Computed properties of MgYAu2Cd2 (P-3m1)

This crystal was derived from MgYAu2Zn2 (P-3m1) by replacing Zn by Cd.

How was it computed?
We optimised the atoms and lattice with plane-wave r2SCAN in our DFT code, keeping the symmetry. For comparison we relaxed it with the hybrid HSE06 (our DFT code), PBEsol (our DFT code) and the machine-learned potential PET-OMAD-S.

Computing times, on virtual CPUs of a shared AMD EPYC server
Method | k-points | One run
r2SCAN (our DFT code) | 9×9×5 | 49 s on 1 CPU
PBEsol (our DFT code) | 9×9×5 | 34 s on 1 CPU
mBEEF (VASP) | 9×9×5 | not given
r2SCAN+D3(BJ)-ATM+SOC (our DFT code) | 9×9×5 | 73 s on 1 CPU
HSE06 (our DFT code) | 7×7×4 | 34 s on 4 CPUs
HSE12s (our DFT code) | 7×7×4 | 44 s on 4 CPUs
PET-OMAD-S | n/a | under 1 s on 1 CPU
One run is the wall time to compute the 6-atom cell from scratch, at fixed geometry with those k-points, plus any analysis of its bands, orbitals and charges, which differs between methods.

HSE06 tends to make a metal's bands too wide and its moments too large, so a GGA is often nearer to measurement. The density of states is a broadened average over interpolated bands, and can be 20% or more from the value at the Fermi level itself.

Where are the atoms?
{"space_group": "P-3m1 (No. 164)", "abc_angstrom": [4.726, 4.726, 6.565], "angles": [90, 90, 120], "sites": [["Mg", "1b", 0, 0, 0.5], ["Cd", "2d", 0.6667, 0.3333, 0.2879], ["Y", "1a", 0, 0, 0], ["Au", "2d", 0.3333, 0.6667, 0.2489]]}

What is known of its stability?
At 0 K, r2SCAN finds no imaginary vibration at the zone centre, though PET-OMAD-S finds a vibration that is very soft or unstable.

What does the calculation predict?
Property | r2SCAN | HSE06 | PBEsol | PET-OMAD-S
Formation energy (eV/atom) | −0.530 | −0.508 | −0.500 | −0.495
Volume per atom (Å³) | 21.16 | 21.40 | 20.56 | 20.56
Bulk modulus (GPa) | n/a | 76 | 84 | 80
Density of states at E_F (states/eV per atom) | 0.44 | 0.40 | 0.49 | n/a
Shear modulus (GPa) | n/a | n/a | 22 | 24
Debye temperature from elasticity (K) | n/a | n/a | 182 | 193
Highest phonon at Γ (cm⁻¹) | 227 | 227 | 237 | 235

It has no band gap in r2SCAN. It has none in HSE06 or HSE12s either.